Relaxed structures: Mg2Hg3Zn3S8

In Mg2Hg3Zn3S8, every S atom was replaced by Se or Te. Each began in the structure of Mg2Hg3Zn3S8, and the atoms and the lattice relaxed within its symmetry.

Mg2Hg3Zn3S8 (P3m1), relaxed in r2SCAN:
{"group": "P3m1", "cell": {"a": 3.987, "c": 26.364}, "sites": [["Hg", "1a", 0, 0, 0.865], ["Hg", "1c", "2/3", "1/3", 0.0009], ["Hg", "1c", "2/3", "1/3", 0.2603], ["Mg", "1a", 0, 0, 0.1271], ["Mg", "1a", 0, 0, 0.3865], ["S", "1a", 0, 0, 0.2199], ["S", "1a", 0, 0, 0.4795], ["S", "1a", 0, 0, 0.7107], ["S", "1a", 0, 0, 0.9607], ["S", "1c", "2/3", "1/3", 0.097], ["S", "1c", "2/3", "1/3", 0.3563], ["S", "1c", "2/3", "1/3", 0.5953], ["S", "1c", "2/3", "1/3", 0.8252], ["Zn", "1a", 0, 0, 0.622], ["Zn", "1c", "2/3", "1/3", 0.5067], ["Zn", "1c", "2/3", "1/3", 0.7369]]}

Mg2Hg3Zn3S8 (P3m1), relaxed in PBEsol:
{"group": "P3m1", "cell": {"a": 3.966, "c": 26.157}, "sites": [["Hg", "1a", 0, 0, 0.8648], ["Hg", "1c", "2/3", "1/3", 0.0001], ["Hg", "1c", "2/3", "1/3", 0.2599], ["Mg", "1a", 0, 0, 0.1267], ["Mg", "1a", 0, 0, 0.3865], ["S", "1a", 0, 0, 0.2202], ["S", "1a", 0, 0, 0.4802], ["S", "1a", 0, 0, 0.7112], ["S", "1a", 0, 0, 0.9605], ["S", "1c", "2/3", "1/3", 0.0961], ["S", "1c", "2/3", "1/3", 0.3557], ["S", "1c", "2/3", "1/3", 0.5959], ["S", "1c", "2/3", "1/3", 0.8258], ["Zn", "1a", 0, 0, 0.6222], ["Zn", "1c", "2/3", "1/3", 0.5069], ["Zn", "1c", "2/3", "1/3", 0.7371]]}

Mg2Hg3Zn3S8 (P3m1), relaxed in HSE06:
{"group": "P3m1", "cell": {"a": 4.005, "c": 26.309}, "sites": [["Hg", "1a", 0, 0, 0.8656], ["Hg", "1c", "2/3", "1/3", 0.0006], ["Hg", "1c", "2/3", "1/3", 0.259], ["Mg", "1a", 0, 0, 0.1269], ["Mg", "1a", 0, 0, 0.3852], ["S", "1a", 0, 0, 0.22], ["S", "1a", 0, 0, 0.4785], ["S", "1a", 0, 0, 0.7115], ["S", "1a", 0, 0, 0.9619], ["S", "1c", "2/3", "1/3", 0.0971], ["S", "1c", "2/3", "1/3", 0.3553], ["S", "1c", "2/3", "1/3", 0.5952], ["S", "1c", "2/3", "1/3", 0.8273], ["Zn", "1a", 0, 0, 0.622], ["Zn", "1c", "2/3", "1/3", 0.5058], ["Zn", "1c", "2/3", "1/3", 0.738]]}

Mg2Hg3Zn3Se8 (P3m1), relaxed in PBEsol:
{"group": "P3m1", "cell": {"a": 4.16, "c": 27.421}, "sites": [["Hg", "1a", 0, 0, 0.8654], ["Hg", "1c", "2/3", "1/3", 0.2589], ["Hg", "1c", "2/3", "1/3", 0.9995], ["Mg", "1a", 0, 0, 0.1265], ["Mg", "1a", 0, 0, 0.3857], ["Se", "1a", 0, 0, 0.2204], ["Se", "1a", 0, 0, 0.4799], ["Se", "1a", 0, 0, 0.7121], ["Se", "1a", 0, 0, 0.961], ["Se", "1c", "2/3", "1/3", 0.0954], ["Se", "1c", "2/3", "1/3", 0.3546], ["Se", "1c", "2/3", "1/3", 0.5961], ["Se", "1c", "2/3", "1/3", 0.8273], ["Zn", "1a", 0, 0, 0.6225], ["Zn", "1c", "2/3", "1/3", 0.5067], ["Zn", "1c", "2/3", "1/3", 0.738]]}

Mg2Hg3Zn3Se8 (P3m1), relaxed in HSE06:
{"group": "P3m1", "cell": {"a": 4.199, "c": 27.571}, "sites": [["Hg", "1a", 0, 0, 0.8661], ["Hg", "1c", "2/3", "1/3", 0.258], ["Hg", "1c", "2/3", "1/3", 0.9999], ["Mg", "1a", 0, 0, 0.1264], ["Mg", "1a", 0, 0, 0.3844], ["Se", "1a", 0, 0, 0.2201], ["Se", "1a", 0, 0, 0.4783], ["Se", "1a", 0, 0, 0.7124], ["Se", "1a", 0, 0, 0.9623], ["Se", "1c", "2/3", "1/3", 0.0962], ["Se", "1c", "2/3", "1/3", 0.3541], ["Se", "1c", "2/3", "1/3", 0.5955], ["Se", "1c", "2/3", "1/3", 0.8289], ["Zn", "1a", 0, 0, 0.6225], ["Zn", "1c", "2/3", "1/3", 0.5057], ["Zn", "1c", "2/3", "1/3", 0.739]]}

Mg2Hg3Zn3Te8 (P3m1), relaxed in PBEsol:
{"group": "P3m1", "cell": {"a": 4.462, "c": 29.433}, "sites": [["Hg", "1a", 0, 0, 0.8664], ["Hg", "1c", "2/3", "1/3", 0.2566], ["Hg", "1c", "2/3", "1/3", 0.9972], ["Mg", "1a", 0, 0, 0.1254], ["Mg", "1a", 0, 0, 0.3847], ["Te", "1a", 0, 0, 0.2204], ["Te", "1a", 0, 0, 0.4799], ["Te", "1a", 0, 0, 0.7141], ["Te", "1a", 0, 0, 0.9614], ["Te", "1c", "2/3", "1/3", 0.0924], ["Te", "1c", "2/3", "1/3", 0.3516], ["Te", "1c", "2/3", "1/3", 0.5971], ["Te", "1c", "2/3", "1/3", 0.8305], ["Zn", "1a", 0, 0, 0.6242], ["Zn", "1c", "2/3", "1/3", 0.5072], ["Zn", "1c", "2/3", "1/3", 0.7408]]}

Mg2Hg3Zn3Te8 (P3m1), relaxed in HSE06:
{"group": "P3m1", "cell": {"a": 4.506, "c": 29.65}, "sites": [["Hg", "1a", 0, 0, 0.8673], ["Hg", "1c", "2/3", "1/3", 0.256], ["Hg", "1c", "2/3", "1/3", 0.998], ["Mg", "1a", 0, 0, 0.1255], ["Mg", "1a", 0, 0, 0.3834], ["Te", "1a", 0, 0, 0.2201], ["Te", "1a", 0, 0, 0.4782], ["Te", "1a", 0, 0, 0.7144], ["Te", "1a", 0, 0, 0.9626], ["Te", "1c", "2/3", "1/3", 0.0934], ["Te", "1c", "2/3", "1/3", 0.3512], ["Te", "1c", "2/3", "1/3", 0.5964], ["Te", "1c", "2/3", "1/3", 0.8319], ["Zn", "1a", 0, 0, 0.624], ["Zn", "1c", "2/3", "1/3", 0.5061], ["Zn", "1c", "2/3", "1/3", 0.7417]]}

Mg2Hg3Zn3Se8 (P3m1), held on the lattice of Mg2Hg3Zn3S8, relaxed in r2SCAN:
{"group": "P3m1", "cell": {"a": 3.987, "c": 26.366}, "sites": [["Hg", "1a", 0, 0, 0.8659], ["Hg", "1c", "2/3", "1/3", 0.0023], ["Hg", "1c", "2/3", "1/3", 0.2613], ["Mg", "1a", 0, 0, 0.1272], ["Mg", "1a", 0, 0, 0.3864], ["Se", "1a", 0, 0, 0.2196], ["Se", "1a", 0, 0, 0.4793], ["Se", "1a", 0, 0, 0.7106], ["Se", "1a", 0, 0, 0.9611], ["Se", "1c", "2/3", "1/3", 0.098], ["Se", "1c", "2/3", "1/3", 0.3568], ["Se", "1c", "2/3", "1/3", 0.595], ["Se", "1c", "2/3", "1/3", 0.8248], ["Zn", "1a", 0, 0, 0.6209], ["Zn", "1c", "2/3", "1/3", 0.5054], ["Zn", "1c", "2/3", "1/3", 0.7357]]}

Mg2Hg3Zn3Se8 (P3m1), held on the lattice of Mg2Hg3Zn3S8, relaxed in PBEsol:
{"group": "P3m1", "cell": {"a": 3.966, "c": 26.157}, "sites": [["Hg", "1a", 0, 0, 0.8655], ["Hg", "1c", "2/3", "1/3", 0.0017], ["Hg", "1c", "2/3", "1/3", 0.2611], ["Mg", "1a", 0, 0, 0.127], ["Mg", "1a", 0, 0, 0.3867], ["Se", "1a", 0, 0, 0.22], ["Se", "1a", 0, 0, 0.4801], ["Se", "1a", 0, 0, 0.7109], ["Se", "1a", 0, 0, 0.9609], ["Se", "1c", "2/3", "1/3", 0.0974], ["Se", "1c", "2/3", "1/3", 0.3566], ["Se", "1c", "2/3", "1/3", 0.5954], ["Se", "1c", "2/3", "1/3", 0.8249], ["Zn", "1a", 0, 0, 0.6209], ["Zn", "1c", "2/3", "1/3", 0.5055], ["Zn", "1c", "2/3", "1/3", 0.7355]]}

Mg2Hg3Zn3Se8 (P3m1), held on the lattice of Mg2Hg3Zn3S8, relaxed in HSE06:
{"group": "P3m1", "cell": {"a": 4.006, "c": 26.308}, "sites": [["Hg", "1a", 0, 0, 0.8662], ["Hg", "1c", "2/3", "1/3", 0.0019], ["Hg", "1c", "2/3", "1/3", 0.2601], ["Mg", "1a", 0, 0, 0.1269], ["Mg", "1a", 0, 0, 0.3853], ["Se", "1a", 0, 0, 0.2198], ["Se", "1a", 0, 0, 0.4786], ["Se", "1a", 0, 0, 0.7114], ["Se", "1a", 0, 0, 0.962], ["Se", "1c", "2/3", "1/3", 0.0979], ["Se", "1c", "2/3", "1/3", 0.356], ["Se", "1c", "2/3", "1/3", 0.595], ["Se", "1c", "2/3", "1/3", 0.8266], ["Zn", "1a", 0, 0, 0.621], ["Zn", "1c", "2/3", "1/3", 0.5047], ["Zn", "1c", "2/3", "1/3", 0.7365]]}
